Relaxed structures: Nb2Ti2CN3

One point defect at a time was put into Nb2Ti2CN3: N vacancy (next to 2 Nb and 4 Ti); Ti vacancy. The perfect cell has 32 atoms. Its lattice was held, and the atoms relaxed.

A neutral N vacancy (next to 2 Nb and 4 Ti) in Nb2Ti2CN3 (Cmmm), 32-atom cell, relaxed in PBEsol (Quantum ESPRESSO):
{"group": "Fmmm", "cell": {"a": 6.114, "b": 12.205, "c": 17.314}, "sites": [["C", "8h", 0, 0.2485, 0], ["C", "8i", 0, 0, 0.2501], ["N", "4b", 0, 0, 0.5], ["N", "8c", 0, 0.25, 0.25], ["N", "32p", 0.2486, 0.1247, 0.1245], ["Nb", "8i", 0, 0, 0.1302], ["Nb", "8i", 0, 0, 0.3719], ["Nb", "16m", 0, 0.2488, 0.3781], ["Ti", "16k", 0.25, 0.1234, 0.25], ["Ti", "16o", 0.2402, 0.1299, 0.5]]}

A neutral Ti vacancy in Nb2Ti2CN3 (Cmmm), 32-atom cell, relaxed in PBEsol (Quantum ESPRESSO):
{"group": "Fmm2", "cell": {"a": 6.114, "b": 17.314, "c": 12.205}, "sites": [["C", "8b", 0.25, 0.25, 0.2489], ["C", "8d", 0.2456, 0, 0.5008], ["N", "8b", 0.25, 0.25, 0.4997], ["N", "8c", 0, 0.1235, 0.6257], ["N", "8c", 0, 0.1243, 0.3783], ["N", "8c", 0, 0.1249, 0.8731], ["N", "8c", 0, 0.1278, 0.123], ["N", "8d", 0.2384, 0, 0.7556], ["Nb", "16e", 0.2393, 0.1253, 0.2475], ["Nb", "16e", 0.2443, 0.119, 0.0019], ["Ti", "4a", 0, 0, 0.366], ["Ti", "4a", 0, 0, 0.624], ["Ti", "4a", 0, 0, 0.8825], ["Ti", "8c", 0, 0.2471, 0.6262], ["Ti", "8c", 0, 0.2496, 0.3724]]}
